Computed properties of CaPb3I8 (P-3m1)

This crystal was built from PbI2 (P-3m1) by replacing 25% of the Pb by Ca in an ordered pattern.

Structure relaxed by PBE+D3(BJ) in our DFT code. Relaxed separately: the machine-learned potential PET-MAD-S 1.6+D3(BJ) and r2SCAN+rVV10 (our DFT code).

Computing times, on virtual CPUs of a shared Intel Xeon (Granite Rapids) server
Method | k-points | One run
PBE+D3(BJ) (our DFT code) | 4×3×3 | 49 s on 1 CPU
r2SCAN+rVV10 (our DFT code) | 4×3×3 | 72 s on 2 CPUs
PET-MAD-S 1.6+D3(BJ) | n/a | under 1 s on 1 CPU
One run is the wall time to compute the 12-atom cell from scratch, at fixed geometry with those k-points, plus any analysis of its bands, orbitals and charges, which differs between methods.

Spin-orbit coupling is left out of the properties listed below, though the crystal holds I and Pb. The formation energy's elemental references include the I2 molecule.

Property | Method and value
Band gap (eV) | PBE+D3(BJ) gives 2.64, r2SCAN+rVV10 gives 3.01
Formation energy (eV/atom) | PBE+D3(BJ) gives −1.195, PET-MAD-S 1.6+D3(BJ) gives −1.282, r2SCAN+rVV10 gives −1.287
Volume per atom (Å³) | PBE+D3(BJ) gives 41.31, PET-MAD-S 1.6+D3(BJ) gives 41.94, r2SCAN+rVV10 gives 41.92
Mean static permittivity | PBE+D3(BJ) gives 12.8

In PBE+D3(BJ) the gap is indirect. Local-orbital PBEsol+D3(BJ) in the program SIESTA disagrees on the volume per atom, giving 37.18 Å³.

At 0 K, PBE+D3(BJ) finds no imaginary vibration at the zone centre.

{"space_group": "P-3m1 (No. 164)", "abc_angstrom": [9.085, 9.085, 6.935], "angles": [90, 90, 120], "sites": [["I", "6i", 0.1613, 0.3227, 0.2641], ["I", "2d", 0.6667, 0.3333, 0.274], ["Ca", "1a", 0, 0, 0], ["Pb", "3e", 0, 0.5, 0]]}